Relaxed structures: Co3NiSi8

A uniaxial stress strained Co3NiSi8 along [001]. Positive strain is tensile. Indices refer to the conventional cell of the ordered crystal (Pmmm). On the cubic axes of the simpler crystal in which Co and Ni aren't told apart, [001] is of the type <110>. The atoms and the rest of the lattice relaxed, so that the only stress is the imposed one.

Co3NiSi8 (Pmmm), +1% uniaxial strain along [001], relaxed in PBE (VASP):
{"group": "Pmmm", "cell": {"a": 3.795, "b": 5.346, "c": 7.653}, "sites": [["Co", "1c", 0, 0, 0.5], ["Co", "2t", 0.5, 0.5, 0.2481], ["Ni", "1a", 0, 0, 0], ["Si", "2o", 0.5, 0.2537, 0], ["Si", "2p", 0.5, 0.2522, 0.5], ["Si", "4u", 0, 0.2513, 0.2539]]}

Co3NiSi8 (Pmmm), +2% uniaxial strain along [001], relaxed in PBE (VASP):
{"group": "Pmmm", "cell": {"a": 3.797, "b": 5.31, "c": 7.729}, "sites": [["Co", "1c", 0, 0, 0.5], ["Co", "2t", 0.5, 0.5, 0.2479], ["Ni", "1a", 0, 0, 0], ["Si", "2o", 0.5, 0.2547, 0], ["Si", "2p", 0.5, 0.2534, 0.5], ["Si", "4u", 0, 0.25, 0.254]]}

Co3NiSi8 (Pmmm), +3% uniaxial strain along [001], relaxed in PBE (VASP):
{"group": "Pmmm", "cell": {"a": 3.799, "b": 5.279, "c": 7.805}, "sites": [["Co", "1c", 0, 0, 0.5], ["Co", "2t", 0.5, 0.5, 0.2477], ["Ni", "1a", 0, 0, 0], ["Si", "2o", 0.5, 0.2557, 0], ["Si", "2p", 0.5, 0.2545, 0.5], ["Si", "4u", 0, 0.2489, 0.2542]]}

Co3NiSi8 (Pmmm), +3% uniaxial strain along [001], other dimensions held, relaxed in PBE (VASP):
{"group": "Pmmm", "cell": {"a": 3.794, "b": 5.382, "c": 7.805}, "sites": [["Co", "1c", 0, 0, 0.5], ["Co", "2t", 0.5, 0.5, 0.2479], ["Ni", "1a", 0, 0, 0], ["Si", "2o", 0.5, 0.2566, 0], ["Si", "2p", 0.5, 0.2548, 0.5], ["Si", "4u", 0, 0.2487, 0.2542]]}
